Crystal record: SrBaIn6 (P-6m2)

This crystal was built from SrCaIn6 (P-6m2; itself made from Ba3Sr by substitution) by replacing Ca by Ba.

Method
Structure relaxed by PBE in the program VASP. Relaxed separately: the machine-learned potential MACE-MPA-0.

Computing times, on virtual CPUs of a shared server
Method | k-points | One run
PBE (VASP) | 6×6×7 | 90 s on 4 CPUs
MACE-MPA-0 | n/a | under 1 s on 1 CPU
One run is the wall time to compute the 8-atom cell from scratch, at fixed geometry with those k-points, plus any analysis of its bands, orbitals and charges, which differs between methods.

The density of states is a broadened average over interpolated bands, and can be 20% or more from the value at the Fermi level itself. In a related crystal, the density of states at E_F still moved on a denser k-mesh.

Structure
The crystal is hexagonal (P-6m2). Its primitive cell in fractional coordinates:
a, b, c = 7.464, 7.464, 5.17 Å; α, β, γ = 90°, 90°, 120°
Ba 0.3333 0.6667 0.5
Sr 0.6667 0.3333 0
In 0.2975 0.1488 0.5
In 0.8512 0.1488 0.5
In 0.8512 0.7025 0.5
In 0.7108 0.8554 0
In 0.1446 0.8554 0
In 0.1446 0.2892 0

Properties
Formation energy (eV/atom): PBE gives −0.344, MACE-MPA-0 gives −0.360
Volume per atom (Å³): PBE gives 31.18, MACE-MPA-0 gives 30.95
Bulk modulus (GPa): MACE-MPA-0 gives 28
Density of states at E_F (states/eV per atom): PBE gives 0.64

It has no band gap in PBE, and the states at the Fermi level are mainly In p.

Stability
At 0 K, MACE-MPA-0 finds no imaginary vibration in a supercell of 64 atoms.